Relaxed structures: MnZnOS

A uniaxial stress strained MnZnOS along [0001]. Positive strain is tensile. Indices refer to the conventional cell of the ordered crystal (P3m1). The atoms and the rest of the lattice relaxed, so that the only stress is the imposed one.

MnZnOS (P3m1), -0.75% uniaxial strain along [0001], spin-polarized, relaxed in PBE (VASP):
{"group": "P3m1", "cell": {"a": 3.656, "c": 5.774}, "sites": [["Mn", "1c", "2/3", "1/3", 0.9584], ["O", "1a", 0, 0, 0.8831], ["S", "1c", "2/3", "1/3", 0.3826], ["Zn", "1a", 0, 0, 0.5366]]}

MnZnOS (P3m1), -1.5% uniaxial strain along [0001], spin-polarized, relaxed in PBE (VASP):
{"group": "P3m1", "cell": {"a": 3.664, "c": 5.73}, "sites": [["Mn", "1c", "2/3", "1/3", 0.9569], ["O", "1a", 0, 0, 0.8844], ["S", "1c", "2/3", "1/3", 0.3834], ["Zn", "1a", 0, 0, 0.5359]]}

MnZnOS (P3m1), -2.25% uniaxial strain along [0001], spin-polarized, relaxed in PBE (VASP):
{"group": "P3m1", "cell": {"a": 3.672, "c": 5.687}, "sites": [["Mn", "1c", "2/3", "1/3", 0.9553], ["O", "1a", 0, 0, 0.8858], ["S", "1c", "2/3", "1/3", 0.3843], ["Zn", "1a", 0, 0, 0.5351]]}

MnZnOS (P3m1), -2.25% uniaxial strain along [0001], other dimensions held, spin-polarized, relaxed in PBE (VASP):
{"group": "P3m1", "cell": {"a": 3.648, "c": 5.687}, "sites": [["Mn", "1c", "2/3", "1/3", 0.956], ["O", "1a", 0, 0, 0.8857], ["S", "1c", "2/3", "1/3", 0.3831], ["Zn", "1a", 0, 0, 0.5357]]}
